Relaxed structures: MoVS4

Sheets with different numbers of (100) layers were taken from layered MoVS4, stacked as in the bulk. Indices refer to the conventional cell of the ordered crystal (Cm). On the hexagonal axes of the simpler crystal in which V and Mo aren't told apart, (100) is of the type {0001}. Each sheet stands free in vacuum, and its atoms and in-plane lattice relaxed.

MoVS4 (Cm), relaxed in r2SCAN+D3(BJ) (our DFT code):
{"group": "Cm", "cell": {"a": 12.009, "b": 3.169, "c": 5.508, "beta": 98.76}, "sites": [["Mo", "2a", 0.0005, 0.5, 0.502], ["S", "2a", 0.1253, 0.5, 0.8821], ["S", "2a", 0.1276, 0, 0.3694], ["S", "2a", 0.3735, 0.5, 0.2847], ["S", "2a", 0.3747, 0, 0.7986], ["V", "2a", 0.0005, 0, 0.9972]]}

MoVS4 (Cm), relaxed in rVV10 (our DFT code):
{"group": "Cm", "cell": {"a": 12.115, "b": 3.216, "c": 5.589, "beta": 98.84}, "sites": [["Mo", "2a", 0.0005, 0.5, 0.5015], ["S", "2a", 0.1259, 0.5, 0.8821], ["S", "2a", 0.1285, 0, 0.37], ["S", "2a", 0.3726, 0.5, 0.2843], ["S", "2a", 0.374, 0, 0.798], ["V", "2a", 0.0005, 0, 0.998]]}

MoVS4 (Cm), relaxed in SCAN+rVV10 (VASP):
{"group": "Cm", "cell": {"a": 12.146, "b": 3.167, "c": 5.509, "beta": 98.51}, "sites": [["Mo", "2a", 0.0008, 0.5, 0.5028], ["S", "2a", 0.1239, 0.5, 0.8815], ["S", "2a", 0.126, 0, 0.3673], ["S", "2a", 0.3752, 0.5, 0.2862], ["S", "2a", 0.376, 0, 0.7995], ["V", "2a", 0, 0, 0.9965]]}

A sheet of MoVS4 (Cm), 1 layer, relaxed in r2SCAN+D3(BJ) (our DFT code):
6
Lattice="5.5152 0 0 0 3.1716 0 0 0 16.0634" pbc="T T F"
S 3.711 0 6.52
S 0.881 1.586 6.545
V 0.019 0 8.034
Mo 2.747 1.586 8.034
S 3.711 0 9.548
S 0.881 1.586 9.523

A sheet of MoVS4 (Cm), 1 layer, relaxed in rVV10 (our DFT code):
6
Lattice="5.584 0 0 0 3.2126 0 0 0 16.0634" pbc="T T F"
S 3.757 0 6.496
S 0.893 1.606 6.525
V 0.015 0 8.034
Mo 2.785 1.606 8.034
S 0.893 1.606 9.543
S 3.757 0 9.572

A sheet of MoVS4 (Cm), 1 layer, relaxed in SCAN+rVV10 (VASP):
6
Lattice="5.5127 0 0 0 3.1682 0 0 0 16.0634" pbc="T T F"
S 3.712 0 6.52
S 0.88 1.584 6.55
V 0.015 0 8.034
Mo 2.746 1.584 8.034
S 3.712 0 9.547
S 0.88 1.584 9.518

A sheet of MoVS4 (Cm), 2 layers, relaxed in r2SCAN+D3(BJ) (our DFT code):
12
Lattice="5.5113 0 0 0 3.1697 0 0 0 22.0483" pbc="T T F"
S 3.714 0 6.533
S 0.883 1.585 6.561
V 0.022 0 8.053
Mo 2.75 1.585 8.05
S 0.886 1.585 9.538
S 3.714 0 9.555
S 5.474 0 12.519
S 2.79 1.585 12.494
Mo 1.827 0 14
V 4.61 1.585 13.998
S 5.472 0 15.496
S 2.79 1.585 15.519

A sheet of MoVS4 (Cm), 2 layers, relaxed in rVV10 (our DFT code):
12
Lattice="5.5848 0 0 0 3.2135 0 0 0 22.0483" pbc="T T F"
S 3.763 0 6.481
S 0.896 1.607 6.513
V 0.018 0 8.025
Mo 2.791 1.607 8.022
S 0.899 1.607 9.531
S 3.763 0 9.551
S 5.548 0 12.526
S 2.826 1.607 12.497
Mo 1.855 0 14.028
V 4.666 1.607 14.026
S 5.546 0 15.543
S 2.827 1.607 15.571

A sheet of MoVS4 (Cm), 2 layers, relaxed in SCAN+rVV10 (VASP):
12
Lattice="5.5085 0 0 0 3.1675 0 0 0 22.0483" pbc="T T F"
S 3.709 0 6.492
S 0.88 1.584 6.521
V 0.022 0 8.009
Mo 2.745 1.584 8.008
S 3.712 0 9.513
S 0.883 1.584 9.495
S 2.791 1.584 12.537
S 5.473 0 12.561
Mo 1.826 0 14.043
V 4.612 1.584 14.042
S 5.47 0 15.535
S 2.791 1.584 15.561
